Relaxed structures: TiNbMo6

One point defect at a time was put into TiNbMo6: Ti vacancy; Ti-on-Nb antisite; Mo-on-Nb antisite. The perfect cell has 32 atoms. Its lattice was held, and the atoms relaxed.

A neutral Ti vacancy in TiNbMo6 (P4/mmm), 32-atom cell, relaxed in r2SCAN:
{"group": "I4/mmm", "cell": {"a": 8.955, "c": 12.64}, "sites": [["Mo", "4d", 0, 0.5, 0.25], ["Mo", "4e", 0, 0, 0.2493], ["Mo", "8h", 0.2496, 0.2496, 0.5], ["Mo", "16n", 0, 0.2452, 0.1219], ["Mo", "16n", 0, 0.2515, 0.3742], ["Nb", "8f", 0.25, 0.25, 0.25], ["Ti", "2b", 0, 0, 0.5], ["Ti", "4c", 0, 0.5, 0]]}

A neutral Ti vacancy in TiNbMo6 (P4/mmm), 32-atom cell, relaxed in PBEsol:
{"group": "I4/mmm", "cell": {"a": 8.891, "c": 12.55}, "sites": [["Mo", "4d", 0, 0.5, 0.25], ["Mo", "4e", 0, 0, 0.2493], ["Mo", "8h", 0.2499, 0.2499, 0.5], ["Mo", "16n", 0, 0.2459, 0.1221], ["Mo", "16n", 0, 0.2512, 0.3746], ["Nb", "8f", 0.25, 0.25, 0.25], ["Ti", "2b", 0, 0, 0.5], ["Ti", "4c", 0, 0.5, 0]]}

A neutral Ti-on-Nb antisite in TiNbMo6 (P4/mmm), 32-atom cell, relaxed in r2SCAN:
{"group": "I4/mmm", "cell": {"a": 8.955, "c": 12.64}, "sites": [["Mo", "4d", 0, 0.5, 0.25], ["Mo", "4e", 0, 0, 0.2484], ["Mo", "8h", 0.2485, 0.2485, 0], ["Mo", "16n", 0, 0.2498, 0.1253], ["Mo", "16n", 0, 0.2498, 0.3747], ["Nb", "2b", 0, 0, 0.5], ["Nb", "4c", 0, 0.5, 0], ["Ti", "2a", 0, 0, 0], ["Ti", "8f", 0.25, 0.25, 0.25]]}

A neutral Ti-on-Nb antisite in TiNbMo6 (P4/mmm), 32-atom cell, relaxed in PBEsol:
{"group": "I4/mmm", "cell": {"a": 8.891, "c": 12.55}, "sites": [["Mo", "4d", 0, 0.5, 0.25], ["Mo", "4e", 0, 0, 0.2485], ["Mo", "8h", 0.2486, 0.2486, 0], ["Mo", "16n", 0, 0.2496, 0.1254], ["Mo", "16n", 0, 0.2498, 0.3745], ["Nb", "2b", 0, 0, 0.5], ["Nb", "4c", 0, 0.5, 0], ["Ti", "2a", 0, 0, 0], ["Ti", "8f", 0.25, 0.25, 0.25]]}

A neutral Mo-on-Nb antisite in TiNbMo6 (P4/mmm), 32-atom cell, relaxed in r2SCAN:
{"group": "I4/mmm", "cell": {"a": 8.955, "c": 12.64}, "sites": [["Mo", "2a", 0, 0, 0], ["Mo", "4d", 0, 0.5, 0.25], ["Mo", "4e", 0, 0, 0.2497], ["Mo", "8h", 0.2496, 0.2496, 0], ["Mo", "16n", 0, 0.2481, 0.1245], ["Mo", "16n", 0, 0.2505, 0.3743], ["Nb", "2b", 0, 0, 0.5], ["Nb", "4c", 0, 0.5, 0], ["Ti", "8f", 0.25, 0.25, 0.25]]}

A neutral Mo-on-Nb antisite in TiNbMo6 (P4/mmm), 32-atom cell, relaxed in PBEsol:
{"group": "I4/mmm", "cell": {"a": 8.891, "c": 12.55}, "sites": [["Mo", "2a", 0, 0, 0], ["Mo", "4d", 0, 0.5, 0.25], ["Mo", "4e", 0, 0, 0.2497], ["Mo", "8h", 0.2496, 0.2496, 0], ["Mo", "16n", 0, 0.2483, 0.1247], ["Mo", "16n", 0, 0.2505, 0.3742], ["Nb", "2b", 0, 0, 0.5], ["Nb", "4c", 0, 0.5, 0], ["Ti", "8f", 0.25, 0.25, 0.25]]}
